Hf3Zr3Ru4Ir2 (P4/mmm)

Hf3Zr3Ru4Ir2 was modelled from Hf3Ru2Ir (P4/mmm) by making a 1 + 1 superlattice of Hf and Zr (110) planes.

How was it computed?
r2SCAN: meta-GGA DFT (our DFT code), gave the structure
HSE06: hybrid DFT (our DFT code), relaxed for itself
PBEsol: plane-wave DFT (our DFT code), relaxed for itself
SevenNet-0: machine-learned potential, relaxed for itself

Computing times, on virtual CPUs of a shared AMD EPYC server
Method | k-points | One run
r2SCAN (our DFT code) | 7×7×4 | 89 s on 1 CPU
r2SCAN (VASP) | 7×7×4 | not given
PBEsol (our DFT code) | 7×7×4 | 53 s on 1 CPU
v2-sregTM (VASP) | 7×7×4 | not given
r2SCAN+rVV10 (VASP) | 7×7×4 | not given
HSE12s (our DFT code) | 7×7×4 | 55 s on 12 CPUs
HSE06 (our DFT code) | 7×7×4 | 98 s on 12 CPUs
SevenNet-0 | n/a | under 1 s on 1 CPU
One run is the wall time to compute the 12-atom cell from scratch, at fixed geometry with those k-points, plus any analysis of its bands, orbitals and charges, which differs between methods.

HSE06 tends to make a metal's bands too wide and its moments too large, so a GGA is often nearer to measurement. The density of states is a broadened average over interpolated bands, and can be 20% or more from the value at the Fermi level itself.

Where are the atoms?
The crystal is tetragonal (P4/mmm). Its primitive cell in extended XYZ format, in Å:
12
Lattice="0 4.6383 0 0 0 4.6383 9.6222 0 0" pbc="T T T"
Ru 8.01 2.319 0
Ru 8.01 0 2.319
Ru 1.612 2.319 0
Ru 1.612 0 2.319
Zr 0 0 0
Zr 6.421 0 0
Zr 3.201 0 0
Hf 0 2.319 2.319
Hf 6.421 2.319 2.319
Hf 3.201 2.319 2.319
Ir 4.811 2.319 0
Ir 4.811 0 2.319

What does the calculation predict?
Formation energy (eV/atom): r2SCAN gives −0.829, HSE06 gives −0.944, PBEsol gives −0.734, SevenNet-0 gives −0.756
Volume per atom (Å³): r2SCAN gives 17.25, HSE06 gives 17.15, PBEsol gives 16.88, SevenNet-0 gives 17.60
Bulk modulus (GPa): PBEsol gives 208, SevenNet-0 gives 192
Density of states within 0.4 eV of E_F (states/eV per atom): r2SCAN gives 0.54, HSE06 gives 0.39, PBEsol gives 0.58
Shear modulus (GPa): PBEsol gives 74, SevenNet-0 gives 19
Debye temperature from elasticity (K): PBEsol gives 311, SevenNet-0 gives 162

It has no band gap in r2SCAN. It has none in HSE12s or HSE06 either.

What is known of its stability?
At 0 K, PBEsol finds no imaginary vibration at the zone centre.